Tetragonal Co4PdPt3 from first principles

Co4PdPt3 was modelled from CoPt (P4/mmm) by replacing 25% of the Pt by Pd in an ordered pattern.

r2SCAN: meta-GGA DFT, gave the structure
PBEsol: plane-wave DFT, relaxed for itself
MACE-MPA-0: machine-learned potential, relaxed for itself

Computing times, on virtual CPUs of a shared AMD EPYC server
Method | k-points | One run
r2SCAN | 10×10×10 | 3.3 min on 1 CPU
PBEsol | 10×10×10 | 95 s on 1 CPU
MACE-MPA-0 | n/a | under 1 s on 1 CPU
PBEsol+DMFT (w2dynamics) | 10×10×10 | not given
One run is the wall time to compute the 8-atom cell from scratch, at fixed geometry with those k-points, plus any analysis of its bands, orbitals and charges, which differs between methods. DMFT's k-points and times are for primitive cells, which can have fewer atoms, and one run covers its bands and all the iterations of its loop.

r2SCAN tends to overstate a metal's moments. The density of states is a broadened average over interpolated bands, and can be 20% or more from the value at the Fermi level itself. Bulk Co4PdPt3 was computed with parallel spins. At its relaxed geometry under PBEsol, the lower of two antiparallel starts ends about 50 meV per magnetic atom higher, and no other order was tried.

Method | Spin moment per atom (μB) | Volume per atom (Å³) | Bulk modulus (GPa) | Density of states within 0.4 eV of E_F (states/eV per atom)
r2SCAN | 1.23 | 13.34 | n/a | 0.83
PBEsol | 1.11 | 12.88 | 241 | 1.18
MACE-MPA-0 | n/a | 13.48 | 222 | n/a

It has no band gap in r2SCAN, and the states at the Fermi level are mainly Co d. Dynamical mean-field theory (PBEsol+DMFT in w2dynamics; U = 7.3 eV and J = 0.88 eV on Co d; U = 5.1 eV and J = 0.7 eV on Pd d) describes the paramagnet at 600 K. Such results depend on U and J. The paramagnet is a metal whose quasiparticles are damped, so its mass enhancement is rough. It has a mass enhancement of 4.0 and unscreened d moments of up to 1.5 μB.

At 0 K, r2SCAN finds no imaginary vibration at the zone centre, though MACE-MPA-0 finds it unstable, with imaginary vibration at the zone centre (down to 30i cm⁻¹).

The crystal is tetragonal (I4/mmm). Its primitive cell in extended XYZ format, in Å:
8
Lattice="2.6764 2.6764 3.7238 -2.6764 2.6764 -3.7238 -2.6764 2.6764 3.7238" pbc="T T T"
Co 0 0 0
Co -2.676 2.676 0
Co 0 2.676 3.724
Co 0 2.676 0
Pd 1.338 1.338 1.862
Pt -1.338 4.015 1.862
Pt -1.338 1.338 1.862
Pt -1.338 1.338 -1.862